Relaxed structures: TaW2Mo

In TaW2Mo, every Mo atom was replaced by Ti, Nb or Ru. Each began in the structure of TaW2Mo, and the atoms and the lattice relaxed within its symmetry.

TaW2Mo (C2/m), relaxed in r2SCAN (our DFT code):
{"group": "C2/m", "cell": {"a": 5.506, "b": 9.039, "c": 2.771, "beta": 109.52}, "sites": [["Mo", "2b", 0, 0.5, 0], ["Ta", "2a", 0, 0, 0], ["W", "4f", 0.25, 0.25, 0.5]]}

TaW2Mo (C2/m), relaxed in PBEsol (our DFT code):
{"group": "C2/m", "cell": {"a": 5.477, "b": 8.99, "c": 2.755, "beta": 109.52}, "sites": [["Mo", "2b", 0, 0.5, 0], ["Ta", "2a", 0, 0, 0], ["W", "4f", 0.25, 0.25, 0.5]]}

TaW2Mo (C2/m), relaxed in MS0 (VASP):
{"group": "C2/m", "cell": {"a": 5.482, "b": 8.988, "c": 2.754, "beta": 109.53}, "sites": [["Mo", "2b", 0, 0.5, 0], ["Ta", "2a", 0, 0, 0], ["W", "4f", 0.25, 0.25, 0.5]]}

TaW2Mo (C2/m), relaxed in r2SCAN+rVV10+SOC (our DFT code):
{"group": "C2/m", "cell": {"a": 5.492, "b": 9.018, "c": 2.764, "beta": 109.49}, "sites": [["Mo", "2b", 0, 0.5, 0], ["Ta", "2a", 0, 0, 0], ["W", "4f", 0.25, 0.25, 0.5]]}

TaW2Mo (C2/m), relaxed in HISS (our DFT code):
{"group": "C2/m", "cell": {"a": 5.465, "b": 8.993, "c": 2.777, "beta": 109.6}, "sites": [["Mo", "2b", 0, 0.5, 0], ["Ta", "2a", 0, 0, 0], ["W", "4f", 0.25, 0.25, 0.5]]}

TaW2Mo (C2/m), relaxed in HSE06 (our DFT code):
{"group": "C2/m", "cell": {"a": 5.484, "b": 9.019, "c": 2.77, "beta": 109.49}, "sites": [["Mo", "2b", 0, 0.5, 0], ["Ta", "2a", 0, 0, 0], ["W", "4f", 0.25, 0.25, 0.5]]}

TaW2Mo (C2/m), relaxed in LDA (SIESTA):
{"group": "C2/m", "cell": {"a": 5.446, "b": 8.939, "c": 2.741, "beta": 109.51}, "sites": [["Mo", "2b", 0, 0.5, 0], ["Ta", "2a", 0, 0, 0], ["W", "4f", 0.25, 0.25, 0.5]]}

TaW2Ti (C2/m), relaxed in PBEsol (our DFT code):
{"group": "C2/m", "cell": {"a": 5.526, "b": 8.943, "c": 2.773, "beta": 110.12}, "sites": [["Ta", "2a", 0, 0, 0], ["Ti", "2b", 0, 0.5, 0], ["W", "4f", 0.25, 0.25, 0.5]]}

TaW2Ti (C2/m), relaxed in r2SCAN+rVV10+SOC (our DFT code):
{"group": "C2/m", "cell": {"a": 5.548, "b": 8.986, "c": 2.782, "beta": 109.99}, "sites": [["Ta", "2a", 0, 0, 0], ["Ti", "2b", 0, 0.5, 0], ["W", "4f", 0.25, 0.25, 0.5]]}

TaW2Ti (C2/m), relaxed in HISS (our DFT code):
{"group": "C2/m", "cell": {"a": 5.572, "b": 8.999, "c": 2.767, "beta": 109.47}, "sites": [["Ta", "2a", 0, 0, 0], ["Ti", "2b", 0, 0.5, 0], ["W", "4f", 0.25, 0.25, 0.5]]}

TaW2Ti (C2/m), relaxed in HSE06 (our DFT code):
{"group": "C2/m", "cell": {"a": 5.574, "b": 8.984, "c": 2.783, "beta": 109.85}, "sites": [["Ta", "2a", 0, 0, 0], ["Ti", "2b", 0, 0.5, 0], ["W", "4f", 0.25, 0.25, 0.5]]}

TaW2Nb (C2/m), relaxed in r2SCAN (our DFT code):
{"group": "C2/m", "cell": {"a": 5.588, "b": 9.094, "c": 2.802, "beta": 109.59}, "sites": [["Nb", "2b", 0, 0.5, 0], ["Ta", "2a", 0, 0, 0], ["W", "4f", 0.25, 0.25, 0.5]]}

TaW2Nb (C2/m), relaxed in r2SCAN+rVV10+SOC (our DFT code):
{"group": "C2/m", "cell": {"a": 5.567, "b": 9.095, "c": 2.789, "beta": 109.48}, "sites": [["Nb", "2b", 0, 0.5, 0], ["Ta", "2a", 0, 0, 0], ["W", "4f", 0.25, 0.25, 0.5]]}

TaW2Nb (C2/m), relaxed in HISS (our DFT code):
{"group": "C2/m", "cell": {"a": 5.602, "b": 8.983, "c": 2.817, "beta": 110.09}, "sites": [["Nb", "2b", 0, 0.5, 0], ["Ta", "2a", 0, 0, 0], ["W", "4f", 0.25, 0.25, 0.5]]}

TaW2Nb (C2/m), relaxed in HSE06 (our DFT code):
{"group": "C2/m", "cell": {"a": 5.613, "b": 9.043, "c": 2.794, "beta": 109.79}, "sites": [["Nb", "2b", 0, 0.5, 0], ["Ta", "2a", 0, 0, 0], ["W", "4f", 0.25, 0.25, 0.5]]}

TaW2Ru (C2/m), relaxed in PBEsol (our DFT code):
{"group": "C2/m", "cell": {"a": 5.383, "b": 8.89, "c": 2.759, "beta": 109.51}, "sites": [["Ru", "2b", 0, 0.5, 0], ["Ta", "2a", 0, 0, 0], ["W", "4f", 0.25, 0.25, 0.5]]}

TaW2Ru (C2/m), relaxed in MS0 (VASP):
{"group": "C2/m", "cell": {"a": 5.384, "b": 8.884, "c": 2.756, "beta": 109.48}, "sites": [["Ru", "2b", 0, 0.5, 0], ["Ta", "2a", 0, 0, 0], ["W", "4f", 0.25, 0.25, 0.5]]}

TaW2Ru (C2/m), relaxed in r2SCAN+rVV10+SOC (our DFT code):
{"group": "C2/m", "cell": {"a": 5.391, "b": 8.918, "c": 2.766, "beta": 109.52}, "sites": [["Ru", "2b", 0, 0.5, 0], ["Ta", "2a", 0, 0, 0], ["W", "4f", 0.25, 0.25, 0.5]]}

TaW2Ru (C2/m), relaxed in HISS (our DFT code):
{"group": "C2/m", "cell": {"a": 5.366, "b": 8.894, "c": 2.768, "beta": 109.49}, "sites": [["Ru", "2b", 0, 0.5, 0], ["Ta", "2a", 0, 0, 0], ["W", "4f", 0.25, 0.25, 0.5]]}

TaW2Ru (C2/m), relaxed in HSE06 (our DFT code):
{"group": "C2/m", "cell": {"a": 5.379, "b": 8.91, "c": 2.775, "beta": 109.47}, "sites": [["Ru", "2b", 0, 0.5, 0], ["Ta", "2a", 0, 0, 0], ["W", "4f", 0.25, 0.25, 0.5]]}

TaW2Ru (C2/m), relaxed in LDA (SIESTA):
{"group": "C2/m", "cell": {"a": 5.357, "b": 8.838, "c": 2.743, "beta": 109.51}, "sites": [["Ru", "2b", 0, 0.5, 0], ["Ta", "2a", 0, 0, 0], ["W", "4f", 0.25, 0.25, 0.5]]}

TaW2Nb (C2/m), held on the lattice of TaW2Mo, relaxed in r2SCAN (our DFT code):
{"group": "C2/m", "cell": {"a": 5.506, "b": 9.039, "c": 2.771, "beta": 109.52}, "sites": [["Nb", "2b", 0, 0.5, 0], ["Ta", "2a", 0, 0, 0], ["W", "4f", 0.25, 0.25, 0.5]]}

TaW2Nb (C2/m), held on the lattice of TaW2Mo, relaxed in PBEsol (our DFT code):
{"group": "C2/m", "cell": {"a": 5.477, "b": 8.99, "c": 2.755, "beta": 109.52}, "sites": [["Nb", "2b", 0, 0.5, 0], ["Ta", "2a", 0, 0, 0], ["W", "4f", 0.25, 0.25, 0.5]]}

TaW2Nb (C2/m), held on the lattice of TaW2Mo, relaxed in r2SCAN+rVV10+SOC (our DFT code):
{"group": "C2/m", "cell": {"a": 5.492, "b": 9.018, "c": 2.764, "beta": 109.49}, "sites": [["Nb", "2b", 0, 0.5, 0], ["Ta", "2a", 0, 0, 0], ["W", "4f", 0.25, 0.25, 0.5]]}

TaW2Nb (C2/m), held on the lattice of TaW2Mo, relaxed in HISS (our DFT code):
{"group": "C2/m", "cell": {"a": 5.465, "b": 8.993, "c": 2.776, "beta": 109.59}, "sites": [["Nb", "2b", 0, 0.5, 0], ["Ta", "2a", 0, 0, 0], ["W", "4f", 0.25, 0.25, 0.5]]}

TaW2Nb (C2/m), held on the lattice of TaW2Mo, relaxed in HSE06 (our DFT code):
{"group": "C2/m", "cell": {"a": 5.484, "b": 9.018, "c": 2.77, "beta": 109.49}, "sites": [["Nb", "2b", 0, 0.5, 0], ["Ta", "2a", 0, 0, 0], ["W", "4f", 0.25, 0.25, 0.5]]}
